Relaxed structures: CuGaSe2

In CuGaSe2, one Cu atom in 10 was replaced by Nb or Ru. All runs used one cell of 40 atoms, in which the atoms and the lattice relaxed.

Nb substituting for Cu in CuGaSe2 (I-42d), 1 in 10, relaxed in r2SCAN:
{"group": "I-4", "cell": {"a": 12.608, "c": 11.201}, "sites": [["Cu", "2a", 0, 0, 0], ["Cu", "8g", 0.0986, 0.7008, 0.4979], ["Cu", "8g", 0.1018, 0.2005, 0.2509], ["Ga", "2b", 0, 0, 0.5], ["Ga", "2c", 0, 0.5, 0.25], ["Ga", "8g", 0.1004, 0.196, 0.7459], ["Ga", "8g", 0.101, 0.7038, 0.0052], ["Nb", "2d", 0, 0.5, 0.75], ["Se", "8g", 0.046, 0.8533, 0.128], ["Se", "8g", 0.0497, 0.3488, 0.3739], ["Se", "8g", 0.0521, 0.3467, 0.8781], ["Se", "8g", 0.0528, 0.8495, 0.6228], ["Se", "8g", 0.2477, 0.2511, 0.1236]]}

Nb substituting for Cu in CuGaSe2 (I-42d), 1 in 10, relaxed in PBEsol:
{"group": "I-4", "cell": {"a": 12.525, "c": 11.181}, "sites": [["Cu", "2a", 0, 0, 0], ["Cu", "8g", 0.0985, 0.7006, 0.4982], ["Cu", "8g", 0.1017, 0.2006, 0.2511], ["Ga", "2b", 0, 0, 0.5], ["Ga", "2c", 0, 0.5, 0.25], ["Ga", "8g", 0.1007, 0.1954, 0.7451], ["Ga", "8g", 0.1012, 0.7038, 0.0056], ["Nb", "2d", 0, 0.5, 0.75], ["Se", "8g", 0.0438, 0.8544, 0.1279], ["Se", "8g", 0.0485, 0.347, 0.3739], ["Se", "8g", 0.0531, 0.3485, 0.8775], ["Se", "8g", 0.055, 0.8487, 0.6226], ["Se", "8g", 0.2453, 0.252, 0.1233]]}

Nb substituting for Cu in CuGaSe2 (I-42d), 1 in 10, relaxed in r2SCAN+rVV10:
{"group": "I-4", "cell": {"a": 12.547, "c": 11.15}, "sites": [["Cu", "2a", 0, 0, 0], ["Cu", "8g", 0.0989, 0.7005, 0.4978], ["Cu", "8g", 0.102, 0.2006, 0.2512], ["Ga", "2b", 0, 0, 0.5], ["Ga", "2c", 0, 0.5, 0.25], ["Ga", "8g", 0.1002, 0.196, 0.7458], ["Ga", "8g", 0.1009, 0.704, 0.0055], ["Nb", "2d", 0, 0.5, 0.75], ["Se", "8g", 0.0455, 0.8535, 0.1283], ["Se", "8g", 0.0496, 0.3487, 0.3741], ["Se", "8g", 0.0522, 0.3464, 0.8785], ["Se", "8g", 0.0532, 0.8492, 0.6226], ["Se", "8g", 0.2476, 0.251, 0.1237]]}

Ru substituting for Cu in CuGaSe2 (I-42d), 1 in 10, spin-polarized, relaxed in r2SCAN:
{"group": "I-4", "cell": {"a": 12.574, "c": 11.126}, "sites": [["Cu", "2a", 0, 0, 0], ["Cu", "8g", 0.0999, 0.7012, 0.4978], ["Cu", "8g", 0.1011, 0.2003, 0.2507], ["Ga", "2b", 0, 0, 0.5], ["Ga", "2c", 0, 0.5, 0.25], ["Ga", "8g", 0.0995, 0.1983, 0.7495], ["Ga", "8g", 0.1001, 0.7016, 0.0019], ["Ru", "2d", 0, 0.5, 0.75], ["Se", "8g", 0.047, 0.8515, 0.1264], ["Se", "8g", 0.0497, 0.3489, 0.3748], ["Se", "8g", 0.0519, 0.8492, 0.6241], ["Se", "8g", 0.0526, 0.3473, 0.8792], ["Se", "8g", 0.2493, 0.2502, 0.1255]]}

Ru substituting for Cu in CuGaSe2 (I-42d), 1 in 10, spin-polarized, relaxed in PBEsol:
{"group": "I-4", "cell": {"a": 12.481, "c": 11.107}, "sites": [["Cu", "2a", 0, 0, 0], ["Cu", "8g", 0.0998, 0.7006, 0.4985], ["Cu", "8g", 0.1011, 0.2002, 0.2509], ["Ga", "2b", 0, 0, 0.5], ["Ga", "2c", 0, 0.5, 0.25], ["Ga", "8g", 0.0997, 0.7013, 0.0015], ["Ga", "8g", 0.1, 0.1983, 0.7492], ["Ru", "2d", 0, 0.5, 0.75], ["Se", "8g", 0.045, 0.8524, 0.1262], ["Se", "8g", 0.0487, 0.347, 0.3748], ["Se", "8g", 0.0533, 0.3514, 0.8768], ["Se", "8g", 0.0537, 0.8482, 0.6241], ["Se", "8g", 0.2469, 0.2512, 0.1249]]}

Ru substituting for Cu in CuGaSe2 (I-42d), 1 in 10, spin-polarized, relaxed in r2SCAN+rVV10:
{"group": "I-4", "cell": {"a": 12.517, "c": 11.078}, "sites": [["Cu", "2a", 0, 0, 0], ["Cu", "8g", 0.0999, 0.7012, 0.4977], ["Cu", "8g", 0.1012, 0.2004, 0.2508], ["Ga", "2b", 0, 0, 0.5], ["Ga", "2c", 0, 0.5, 0.25], ["Ga", "8g", 0.0994, 0.1983, 0.7494], ["Ga", "8g", 0.1002, 0.7016, 0.002], ["Ru", "2d", 0, 0.5, 0.75], ["Se", "8g", 0.0467, 0.8516, 0.1265], ["Se", "8g", 0.0496, 0.3487, 0.3748], ["Se", "8g", 0.0522, 0.8491, 0.624], ["Se", "8g", 0.0528, 0.3473, 0.8793], ["Se", "8g", 0.2491, 0.2503, 0.1255]]}
